Relaxed structures: AlNbO4

A uniaxial stress strained AlNbO4 along [010]. Positive strain is tensile. The atoms and the rest of the lattice relaxed, so that the only stress is the imposed one.

AlNbO4 (C2/m), -1.5% uniaxial strain along [010], relaxed in r2SCAN (doubtful: two programs disagree under PBEsol):
{"group": "C2/m", "cell": {"a": 12.211, "b": 3.71, "c": 6.503, "beta": 107.97}, "sites": [["Al", "4i", 0.2008, 0, 0.3234], ["Nb", "4i", 0.104, 0, 0.7376], ["O", "4i", 0.057, 0, 0.3627], ["O", "4i", 0.1397, 0, 0.0265], ["O", "4i", 0.1437, 0.5, 0.7035], ["O", "4i", 0.2367, 0.5, 0.3578]]}

AlNbO4 (C2/m), -1.5% uniaxial strain along [010], relaxed in PBEsol (doubtful: two programs disagree under PBEsol):
{"group": "C2/m", "cell": {"a": 12.228, "b": 3.711, "c": 6.492, "beta": 107.99}, "sites": [["Al", "4i", 0.2007, 0, 0.3227], ["Nb", "4i", 0.1041, 0, 0.7355], ["O", "4i", 0.0568, 0, 0.3631], ["O", "4i", 0.1395, 0, 0.025], ["O", "4i", 0.1437, 0.5, 0.7029], ["O", "4i", 0.2368, 0.5, 0.3572]]}

AlNbO4 (C2/m), +3% uniaxial strain along [010], relaxed in r2SCAN (doubtful: two programs disagree under PBEsol):
{"group": "C2/m", "cell": {"a": 12.001, "b": 3.879, "c": 6.444, "beta": 107.36}, "sites": [["Al", "4i", 0.2044, 0, 0.3238], ["Nb", "4i", 0.1058, 0, 0.7356], ["O", "4i", 0.0577, 0, 0.3621], ["O", "4i", 0.1403, 0.5, 0.7043], ["O", "4i", 0.1427, 0, 0.0264], ["O", "4i", 0.2374, 0.5, 0.3592]]}

AlNbO4 (C2/m), +3% uniaxial strain along [010], relaxed in PBEsol (doubtful: two programs disagree under PBEsol):
{"group": "C2/m", "cell": {"a": 12.015, "b": 3.88, "c": 6.435, "beta": 107.41}, "sites": [["Al", "4i", 0.2044, 0, 0.3232], ["Nb", "4i", 0.1059, 0, 0.7337], ["O", "4i", 0.0575, 0, 0.3625], ["O", "4i", 0.1399, 0.5, 0.7038], ["O", "4i", 0.1426, 0, 0.0251], ["O", "4i", 0.2372, 0.5, 0.3587]]}

AlNbO4 (C2/m), +3% uniaxial strain along [010], other dimensions held, relaxed in r2SCAN (doubtful: two programs disagree under PBEsol):
{"group": "C2/m", "cell": {"a": 12.135, "b": 3.879, "c": 6.482, "beta": 107.77}, "sites": [["Al", "4i", 0.2037, 0, 0.3236], ["Nb", "4i", 0.1058, 0, 0.7352], ["O", "4i", 0.0568, 0, 0.3608], ["O", "4i", 0.1412, 0.5, 0.7041], ["O", "4i", 0.1428, 0, 0.0254], ["O", "4i", 0.2381, 0.5, 0.3599]]}

AlNbO4 (C2/m), +3% uniaxial strain along [010], other dimensions held, relaxed in PBEsol (doubtful: two programs disagree under PBEsol):
{"group": "C2/m", "cell": {"a": 12.152, "b": 3.88, "c": 6.471, "beta": 107.79}, "sites": [["Al", "4i", 0.2037, 0, 0.323], ["Nb", "4i", 0.1059, 0, 0.7331], ["O", "4i", 0.0567, 0, 0.3613], ["O", "4i", 0.1408, 0.5, 0.7036], ["O", "4i", 0.1427, 0, 0.024], ["O", "4i", 0.238, 0.5, 0.3594]]}
